Computed properties of Nb3SnS8 (P-4m2)

Nb3SnS8 was modelled from Hf3ZrO8 (P-4m2; itself made from HfO2 by substitution) by replacing O by S, then replacing Zr by Sn, then replacing Hf by Nb.

The geometry is from PBE (VASP, 500 eV cutoff) under symmetry constraints. Values from the machine-learned potential PET-OMat-S follow a separate relaxation.

Computing times, on virtual CPUs of a shared server
Method | k-points | One run
PBE (VASP) | 8×8×3 | 3.4 min on 2 CPUs
PET-OMat-S | n/a | under 1 s on 1 CPU
One run is the wall time to compute the 12-atom cell from scratch, at fixed geometry with those k-points, plus any analysis of its bands, orbitals and charges, which differs between methods.

A machine-learned potential finds that this structure, once disturbed, distorts and gains at least 224 meV per atom. The density of states is a broadened average over interpolated bands, and can be 20% or more from the value at the Fermi level itself. The orbitals' densities at the program's own Fermi level add up to more than the PBE density of states. Two such values in three are over 10% too low, and some by half. The formation energy's elemental references include the S8 molecule.

Method | Formation energy (eV/atom) | Volume per atom (Å³) | Density of states within 0.4 eV of E_F (states/eV per atom)
PBE | −0.519 | 19.77 | 0.70
PET-OMat-S | −0.525 | 20.08 | n/a

It has no band gap in PBE, and the states at the Fermi level are mainly Nb d. Local-orbital rev-vdW-DF2 in the program CP2K disagrees on the formation energy, giving −0.700 eV/atom.

At 0 K, PET-OMat-S finds it unstable, with imaginary vibration at the zone centre (down to 100i cm⁻¹).

The crystal is tetragonal (P-4m2). Its primitive cell in JSON:
{"lattice_angstrom": [[4.2935, 0.0, 0.0], [0.0, 4.2935, 0.0], [0.0, 0.0, 12.8671]], "species": ["S", "S", "S", "S", "S", "S", "S", "S", "Sn", "Nb", "Nb", "Nb"], "fractional": [[0.0, 0.5, 0.1185], [0.5, 0.0, 0.1685], [0.5, 0.0, 0.8815], [0.0, 0.5, 0.8315], [0.0, 0.5, 0.5941], [0.5, 0.0, 0.6427], [0.5, 0.0, 0.4059], [0.0, 0.5, 0.3573], [0.5, 0.5, 0.0], [0.0, 0.0, 0.7484], [0.5, 0.5, 0.5], [0.0, 0.0, 0.2516]]}